Lu2OTeF2 (P4/mmm)

Lu2OTeF2 was built from Lu2OSCl2 (P-4m2; itself made from LuOBr by substitution) by replacing Cl by F, then replacing S by Te.

We optimised the atoms and lattice with plane-wave PBE+D3(BJ) in VASP, keeping the symmetry. We then ran the hybrid HSE06@PBE (GPAW) and mBJ (VASP) on the result. For comparison we relaxed it with the machine-learned potential SevenNet-0+D3(BJ).

Computing times, on virtual CPUs of a shared server
Method | k-points | One run
PBE+D3(BJ) (VASP) | 6×6×6 | not given
mBJ (VASP) | 6×6×6 | not given
HSE06@PBE (GPAW) | 3×3×4 | 2.1 min on 4 CPUs
SevenNet-0+D3(BJ) | n/a | under 1 s on 1 CPU
One run is the wall time to compute the 6-atom cell from scratch, at fixed geometry with those k-points, plus any analysis of its bands, orbitals and charges, which differs between methods.

A machine-learned potential finds that this structure, once disturbed, distorts and gains at least 526 meV per atom. Spin-orbit coupling is left out of the properties listed below, though the crystal holds Te.

The crystal is tetragonal (P4/mmm). Its primitive cell in POSCAR format:
Lu2OTeF2
1.0
5.479 0 0
0 5.479 0
0 0 4.2835
O Te F Lu
1 1 2 2
Direct
0 0 0.5
0.5 0.5 0.5
0.5 0 0
0 0.5 0
0 0.5 0.5
0.5 0 0.5

Lu has 2 F at 2.14, 2 O at 2.74 and 2 Te at 2.74 Å.

Property | Method and value
Band gap (eV) | PBE+D3(BJ) gives 0.73, HSE06@PBE gives 2.09, mBJ gives 1.74
Formation energy (eV/atom) | PBE+D3(BJ) gives −2.453, SevenNet-0+D3(BJ) gives −2.522
Volume per atom (Å³) | PBE+D3(BJ) gives 21.43, SevenNet-0+D3(BJ) gives 21.34
Bulk modulus (GPa) | SevenNet-0+D3(BJ) gives 80
Harmonic-mean electron mass (m_e) | PBE+D3(BJ) gives 0.327
Harmonic-mean hole mass (m_e) | PBE+D3(BJ) gives 0.80

In PBE+D3(BJ) the gap is direct; the valence edge is mainly O p and Te p; the conduction edge is mainly Lu d.

At 0 K, SevenNet-0+D3(BJ) finds it unstable, with imaginary vibration at the zone centre (down to 270i cm⁻¹).